Computed properties of La2AuCdSi2 (P-6m2)

La2AuCdSi2 was built from La2AuZnSi2 (P-6m2) by replacing Zn by Cd.

Structure relaxed by r2SCAN in the program VASP. Also run on that structure: the hybrid HSE06 (VASP). Relaxed separately: PBEsol (VASP) and the machine-learned potential SevenNet-0.

Computing times, on virtual CPUs of a shared Intel Xeon server
Method | k-points | One run
r2SCAN (VASP) | 11×11×5 | 4.6 min on 2 CPUs
PBEsol (VASP) | 11×11×5 | 2.5 min on 1 CPU
HSE06 (VASP) | 10×10×4 | 14 min on 16 CPUs
SevenNet-0 | n/a | under 1 s on 1 CPU
One run is the wall time to compute the 6-atom cell from scratch, at fixed geometry with those k-points, plus any analysis of its bands, orbitals and charges, which differs between methods. HSE06 (VASP) takes its exact exchange from every second k-point along each axis.

HSE06 tends to make a metal's bands too wide and its moments too large, so a GGA is often nearer to measurement. The density of states is a broadened average over interpolated bands, and can be 20% or more from the value at the Fermi level itself.

Formation energy (eV/atom): r2SCAN gives −0.754, PBEsol gives −0.691, SevenNet-0 gives −0.691
Volume per atom (Å³): r2SCAN gives 24.30, PBEsol gives 23.38, SevenNet-0 gives 24.56
Bulk modulus (GPa): SevenNet-0 gives 73
Density of states at E_F (states/eV per atom): r2SCAN gives 0.74, HSE06 gives 0.59, PBEsol gives 0.85

It has no band gap in r2SCAN. It has none in HSE06 either. r2SCAN in the program GPAW has no result, as it didn't converge within the allowed steps. PBEsol in the program GPAW has no result, as it didn't converge within the allowed steps.

At 0 K, SevenNet-0 finds no imaginary vibration in a supercell of 24 atoms.

data_La2AuCdSi2
_symmetry_space_group_name_H-M 'P-6m2'
_symmetry_Int_Tables_number 187
_cell_length_a 4.405
_cell_length_b 4.405
_cell_length_c 8.677
_cell_angle_alpha 90
_cell_angle_beta 90
_cell_angle_gamma 120
loop_
_atom_site_label
_atom_site_fract_x
_atom_site_fract_y
_atom_site_fract_z
Si1 0.3333 0.6667 0.5
Si2 0.6667 0.3333 0
Cd1 0.6667 0.3333 0.5
La1 0 0 0.2375
Au1 0.3333 0.6667 0